Relaxed structures: BaCoP2O7

In BaCoP2O7, one P atom in 8 (site 2 of 2) was replaced by Sn or Sb. All runs used one cell of 44 atoms, in which the atoms and the lattice relaxed.

BaCoP2O7 (P-1), spin-polarized, relaxed in HSE06:
{"group": "P-1", "cell": {"a": 5.334, "b": 7.479, "c": 7.609, "alpha": 102.99, "beta": 92.37, "gamma": 94.1}, "sites": [["Ba", "2i", 0.2007, 0.2803, 0.4347], ["Co", "2i", 0.1945, 0.1138, 0.8962], ["O", "2i", 0.0802, 0.8871, 0.2974], ["O", "2i", 0.1087, 0.8485, 0.9095], ["O", "2i", 0.2083, 0.5329, 0.7494], ["O", "2i", 0.2716, 0.6315, 0.0855], ["O", "2i", 0.2974, 0.6505, 0.42], ["O", "2i", 0.4371, 0.2266, 0.1072], ["O", "2i", 0.4457, 0.1192, 0.7054], ["P", "2i", 0.292, 0.6947, 0.898], ["P", "2i", 0.303, 0.7676, 0.2829]]}

BaCoP2O7 (P-1), spin-polarized, relaxed in PBEsol:
{"group": "P-1", "cell": {"a": 5.284, "b": 7.373, "c": 7.556, "alpha": 102.85, "beta": 92.77, "gamma": 93.95}, "sites": [["Ba", "2i", 0.1965, 0.2769, 0.433], ["Co", "2i", 0.1958, 0.1128, 0.8974], ["O", "2i", 0.0718, 0.8863, 0.2995], ["O", "2i", 0.1077, 0.8509, 0.9114], ["O", "2i", 0.2016, 0.528, 0.7474], ["O", "2i", 0.2722, 0.6253, 0.0876], ["O", "2i", 0.302, 0.6502, 0.4269], ["O", "2i", 0.4315, 0.2301, 0.1076], ["O", "2i", 0.4447, 0.1127, 0.703], ["P", "2i", 0.2922, 0.6913, 0.8984], ["P", "2i", 0.3032, 0.7679, 0.2859]]}

Sn substituting for P (site 2 of 2) in BaCoP2O7 (P-1), 1 in 8, spin-polarized, relaxed in HSE06:
44
Lattice="-4.7168 -7.4121 0.2453 5.2768 -1.7445 7.7452 -0.6596 5.4958 7.4187" pbc="T T T"
O -1.19 -4.149 2.029
O 0.248 -1.411 2.325
Ba -3.685 -6.268 3.64
O -3.729 -3.658 3.721
Ba -0.921 -3.138 4.49
O -1.04 -5.936 4.66
O -2.89 -0.564 5.443
O 2.476 -0.502 5.427
O -0.371 -0.497 5.484
P -1.662 0.324 5.543
O 1.437 -4.449 5.566
P -1.018 -7.002 5.722
O 1.104 2.262 5.802
P 1.68 -3.831 6.909
O -4.625 -2.984 6.93
Co 1.062 -0.759 6.872
P -3.531 -4.056 7.036
O 3.075 -3.204 7.023
O -1.688 1.015 6.993
O -2.136 -3.366 7.103
O -1.004 -6.295 7.167
O 0.608 -2.714 7.192
O 1.512 -4.919 8.012
O 0.992 2.652 8.213
O 4.603 -0.793 8.267
P 3.587 0.364 8.342
O -3.298 -0.39 8.373
O 2.16 -0.187 8.419
P -1.941 0.286 8.402
O -0.823 -0.794 8.491
Co -1.101 -2.758 8.592
Co 4.136 -2.72 8.668
P 0.95 3.407 9.617
O -0.797 -6.077 9.67
O -2.69 -2.919 9.815
Sn 1.578 -4.344 9.904
O -0.072 -3.2 9.946
O 2.785 -2.848 10.057
O 1.144 2.357 10.668
Ba 1.103 -0.777 10.967
Ba 3.578 2.443 11.982
O 3.61 -0.323 12.252
O -0.387 -2.331 13.051
Co 0.915 -2.724 14.546

Sn substituting for P (site 2 of 2) in BaCoP2O7 (P-1), 1 in 8, spin-polarized, relaxed in PBEsol:
44
Lattice="-4.679 -7.2885 0.2634 5.185 -1.7054 7.6701 -0.6851 5.404 7.3789" pbc="T T T"
O -1.3 -3.997 2.003
O 0.156 -1.413 2.292
Ba -3.684 -6.168 3.609
O -3.64 -3.582 3.825
Ba -0.953 -3.061 4.515
O -1.085 -5.804 4.611
O -2.871 -0.617 5.375
O -0.344 -0.455 5.434
O 2.455 -0.542 5.413
O 1.387 -4.361 5.525
P -1.674 0.336 5.472
P -1.031 -6.863 5.695
O 1.038 2.111 5.761
Co -4.327 -1.018 6.748
P 1.641 -3.758 6.882
O -4.647 -2.956 6.854
Co 0.999 -0.697 6.86
O -1.745 1.072 6.91
P -3.529 -4.033 6.975
O -2.143 -3.332 7.023
O 3.075 -3.166 6.993
O -1.001 -6.128 7.14
O 0.603 -2.604 7.184
O 1.452 -4.868 7.969
O 4.544 -0.847 8.133
O 0.932 2.564 8.152
O -3.317 -0.426 8.282
P -1.978 0.331 8.328
P 3.558 0.36 8.277
O -0.802 -0.693 8.442
O 2.107 -0.152 8.369
Co -1.156 -2.671 8.567
Co 4.014 -2.671 8.605
P 0.862 3.317 9.563
O -0.709 -6.018 9.665
Sn 1.486 -4.277 9.877
O -2.752 -2.874 9.858
O 2.705 -2.723 9.926
O -0.139 -3.136 10.013
O 1.014 2.23 10.603
Ba 0.971 -0.739 10.86
Ba 3.466 2.474 11.86
O 3.487 -0.287 12.077
O -0.381 -2.241 12.972

Sn substituting for P (site 2 of 2) in BaCoP2O7 (P-1), 1 in 8, spin-polarized, relaxed in r2SCAN:
44
Lattice="-4.7064 -7.2877 0.2331 5.2461 -1.6903 7.7448 -0.65 5.4111 7.4337" pbc="T T T"
O -1.323 -3.986 1.969
O 0.218 -1.383 2.28
Ba -3.677 -6.169 3.617
O -3.679 -3.563 3.808
Ba -0.959 -3.046 4.542
O -1.061 -5.795 4.647
O -2.858 -0.585 5.394
O 2.491 -0.507 5.465
O -0.347 -0.447 5.474
P -1.659 0.351 5.505
O 1.449 -4.365 5.585
P -1.013 -6.851 5.724
O 1.081 2.133 5.839
Co -4.304 -1.005 6.766
P 1.67 -3.746 6.931
O -4.67 -2.977 6.94
Co 1.029 -0.656 6.911
O -1.735 1.065 6.946
P -3.538 -4.028 7.033
O -2.173 -3.298 7.083
O 3.086 -3.131 7.054
O -0.985 -6.128 7.167
O 0.618 -2.615 7.204
O 1.498 -4.843 8.025
O 4.607 -0.793 8.241
O 0.983 2.556 8.232
O -3.261 -0.444 8.336
P 3.606 0.392 8.347
O 2.176 -0.145 8.439
P -1.95 0.337 8.368
O -0.765 -0.662 8.486
Co -1.113 -2.672 8.616
Co 4.108 -2.665 8.638
P 0.916 3.295 9.64
O -0.717 -5.949 9.674
Sn 1.563 -4.27 9.927
O -2.668 -2.962 9.938
O -0.027 -3.082 10.023
O 2.821 -2.762 9.993
O 1.009 2.209 10.674
Ba 1.041 -0.702 10.94
Ba 3.512 2.503 11.943
O 3.578 -0.258 12.196
O -0.352 -2.236 13.063

Sb substituting for P (site 2 of 2) in BaCoP2O7 (P-1), 1 in 8, spin-polarized, relaxed in HSE06:
44
Lattice="-4.7418 -7.4001 0.213 5.2562 -1.6823 7.6034 -0.7526 5.5759 7.408" pbc="T T T"
Co -1.006 -1.028 0.808
O -1.153 -4.123 1.944
O 0.336 -1.408 2.267
Ba -3.776 -6.256 3.544
O -3.662 -3.584 3.594
Ba -0.927 -3.102 4.45
O -1.15 -5.872 4.57
O -3.058 -0.453 5.35
O -0.521 -0.428 5.406
O 2.357 -0.406 5.393
P -1.804 0.409 5.447
O 1.346 -4.492 5.54
P -1.13 -6.937 5.637
O 0.883 2.363 5.707
P 1.652 -3.746 6.796
O 3.067 -3.173 6.846
Co 0.92 -0.626 6.844
P -3.67 -3.958 6.917
O -2.303 -3.263 6.895
O -4.795 -2.889 6.908
O -1.836 1.119 6.888
O -1.082 -6.219 7.075
O 0.609 -2.63 7.062
O 1.505 -4.79 7.993
O 0.944 2.715 8.132
O 4.606 -0.72 8.198
O -3.31 -0.368 8.32
P -1.983 0.386 8.313
P 3.561 0.418 8.279
O -0.811 -0.631 8.363
O 2.145 -0.151 8.367
Co -1.255 -2.641 8.49
O -0.837 -5.998 9.562
P 0.901 3.402 9.569
Sb 1.535 -4.091 9.787
O -2.675 -3.028 9.886
O 2.911 -2.852 9.884
O -0.004 -3.056 9.974
O 0.977 2.286 10.575
Ba 0.886 -0.55 10.841
Ba 3.479 2.603 11.779
O 3.458 -0.187 12.004
O -0.608 -2.205 12.952
Co 0.792 -2.564 14.374

Sb substituting for P (site 2 of 2) in BaCoP2O7 (P-1), 1 in 8, spin-polarized, relaxed in PBEsol:
44
Lattice="-4.719 -7.3071 0.236 5.1941 -1.6617 7.5879 -0.6997 5.4491 7.3496" pbc="T T T"
Co -1.038 -1.02 0.821
O -1.328 -3.96 1.956
O 0.231 -1.423 2.282
Ba -3.746 -6.217 3.534
O -3.65 -3.554 3.701
O -1.151 -5.783 4.522
Ba -0.931 -3.047 4.48
O -2.941 -0.566 5.305
O 2.41 -0.48 5.35
O -0.4 -0.43 5.387
P -1.727 0.366 5.414
O 1.291 -4.424 5.51
P -1.096 -6.842 5.609
O 0.968 2.219 5.668
P 1.616 -3.719 6.798
O -4.743 -2.92 6.847
Co 0.972 -0.645 6.816
P -3.598 -3.984 6.896
O -2.227 -3.268 6.909
O 3.05 -3.159 6.853
O -1.803 1.102 6.851
O -1.065 -6.104 7.051
O 0.585 -2.574 7.097
O 1.444 -4.809 7.954
O 4.565 -0.768 8.11
O 0.959 2.591 8.092
P 3.551 0.41 8.227
O -3.33 -0.407 8.26
O 2.107 -0.125 8.323
P -2.008 0.378 8.283
O -0.813 -0.619 8.415
Co -1.226 -2.61 8.481
P 0.894 3.308 9.523
O -0.78 -5.951 9.566
Sb 1.519 -4.124 9.782
O 2.796 -2.74 9.842
O -0.08 -3.104 9.948
O -2.699 -2.966 9.858
O 0.994 2.191 10.542
Ba 0.928 -0.639 10.78
Ba 3.457 2.565 11.736
O 3.455 -0.21 11.939
O -0.471 -2.187 12.854
Co 0.818 -2.63 14.297

Sb substituting for P (site 2 of 2) in BaCoP2O7 (P-1), 1 in 8, spin-polarized, relaxed in r2SCAN:
44
Lattice="-4.7381 -7.3173 0.2058 5.2493 -1.6535 7.626 -0.7028 5.4889 7.3981" pbc="T T T"
Co -1.024 -1.033 0.815
O -1.254 -3.993 1.923
O 0.29 -1.409 2.279
Ba -3.754 -6.21 3.514
O -3.665 -3.542 3.66
O -1.137 -5.792 4.542
Ba -0.929 -3.041 4.479
O -2.968 -0.515 5.331
O -0.439 -0.416 5.406
O 2.422 -0.446 5.396
P -1.745 0.394 5.43
P -1.091 -6.846 5.624
O 1.346 -4.448 5.56
O 0.95 2.242 5.73
P 1.643 -3.711 6.826
Co 0.966 -0.598 6.85
P -3.629 -3.972 6.917
O -2.271 -3.252 6.91
O 3.057 -3.129 6.887
O -4.769 -2.914 6.885
O -1.81 1.125 6.863
O -1.055 -6.113 7.06
O 0.599 -2.588 7.095
O 1.491 -4.772 8.009
O 0.972 2.625 8.147
O 4.625 -0.717 8.185
O -3.278 -0.39 8.292
P -1.969 0.402 8.296
P 3.591 0.433 8.274
O -0.775 -0.589 8.385
O 2.168 -0.13 8.363
Co -1.224 -2.609 8.493
O -0.794 -5.908 9.559
P 0.92 3.332 9.575
Sb 1.544 -4.075 9.816
O -2.668 -2.99 9.881
O 2.875 -2.767 9.901
O -0.017 -3.042 9.981
O 1.001 2.224 10.592
Ba 0.941 -0.58 10.828
Ba 3.487 2.592 11.809
O 3.5 -0.183 11.997
O -0.492 -2.166 12.929
Co 0.856 -2.576 14.365
